Tetragonal CrMn2Pt from first principles

The starting structure is a calculated one from the Alexandria database (agm002334107).

How was it computed?
PBEsol: plane-wave DFT (our DFT code), gave the structure
PET-OMat-S: machine-learned potential, relaxed for itself

Computing times, on virtual CPUs of a shared AMD EPYC server
Method | k-points | One run
PBEsol (our DFT code) | 10×10×11 | 44 s on 1 CPU
r2SCAN (our DFT code) | 10×10×11 | 41 s on 1 CPU
v2-sregTM (VASP) | 10×10×11 | not given
PET-OMat-S | n/a | under 1 s on 1 CPU
PBEsol+DMFT (w2dynamics) | 10×10×10 | not given
One run is the wall time to compute the 4-atom cell from scratch, at fixed geometry with those k-points, plus any analysis of its bands, orbitals and charges, which differs between methods. DMFT's k-points and times are for primitive cells, which can have fewer atoms, and one run covers its bands and all the iterations of its loop.

The formation energy's elemental references include antiferromagnetic fcc Mn. Bulk CrMn2Pt was computed with parallel spins. At its relaxed geometry under PBEsol, one antiparallel start ends about 70 meV per magnetic atom higher, and no other order was tried.

Where are the atoms?
The crystal is tetragonal (P4/mmm). Its primitive cell in extended XYZ format, in Å:
4
Lattice="3.6988 0 0 0 3.6988 0 0 0 3.605" pbc="T T T"
Cr 0 0 0
Mn 0 1.849 1.803
Mn 1.849 0 1.803
Pt 1.849 1.849 0

What is known of its stability?
At 0 K, PBEsol finds no imaginary vibration at the zone centre.

What does the calculation predict?
Property | Method and value
Formation energy (eV/atom) | PET-OMat-S gives −0.208
Bulk modulus (GPa) | PET-OMat-S gives 120

The hybrid HSE06 in our DFT code has no result, as its electronic state failed the program's own checks. The hybrid HISS in our DFT code has no result, as its electronic state failed the program's own checks.